Crystal record: Ga5As4Bi (Imm2)

Ga5As4Bi was derived from Al5As4Sb (Imm2; itself made from AlAs by substitution) by replacing Al by Ga, then replacing Sb by Bi.

How was it computed?
The geometry is from r2SCAN (our DFT code, 500 eV cutoff) under symmetry constraints. Single-point runs followed with the hybrid PBEsol0 (VASP). Values from PBEsol (our DFT code) and the machine-learned potential PET-OMat-S follow a separate relaxation.

Computing times, on virtual CPUs of a shared AMD EPYC server
Method | k-points | One run
r2SCAN (our DFT code) | 6×6×6 | 2.2 min on 1 CPU
r2SCAN (VASP) | 6×6×6 | not given
PBEsol (our DFT code) | 6×6×6 | 1.8 min on 1 CPU
MS-B86bl (VASP) | 6×6×6 | not given
PBEsol0 (VASP) | 4×4×4 | not given
PET-OMat-S | n/a | under 1 s on 1 CPU
One run is the wall time to compute the 10-atom cell from scratch, at fixed geometry with those k-points, plus any analysis of its bands, orbitals and charges, which differs between methods.

Spin-orbit coupling is left out of the properties listed below, though the crystal holds Bi. PBEsol0 is a global hybrid on PBEsol.

Where are the atoms?
data_Ga5As4Bi
_symmetry_space_group_name_H-M 'Imm2'
_symmetry_Int_Tables_number 44
_cell_length_a 4.102
_cell_length_b 20.525
_cell_length_c 5.793
_cell_angle_alpha 90
_cell_angle_beta 90
_cell_angle_gamma 90
loop_
_atom_site_label
_atom_site_fract_x
_atom_site_fract_y
_atom_site_fract_z
Ga1 0 0.3904 0.0098
Ga2 0 0 0.9608
Ga3 0 0.1997 0.0089
As1 0 0.1043 0.7492
As2 0 0.2959 0.7512
Bi1 0.5 0 0.2512

What is known of its stability?
At 0 K, r2SCAN finds no imaginary vibration at the zone centre.

What does the calculation predict?
Property | r2SCAN | PBEsol0 | PBEsol | PET-OMat-S
Band gap (eV) | 0.00 | 0.60 | 0.00 | n/a
Formation energy (eV/atom) | −0.337 | n/a | −0.212 | −0.228
Volume per atom (Å³) | 24.38 | n/a | 24.25 | 25.57
Bulk modulus (GPa) | n/a | n/a | 61 | 52
Shear modulus (GPa) | n/a | n/a | 36 | 32
Debye temperature from elasticity (K) | n/a | n/a | 282 | 271

It has no band gap in r2SCAN.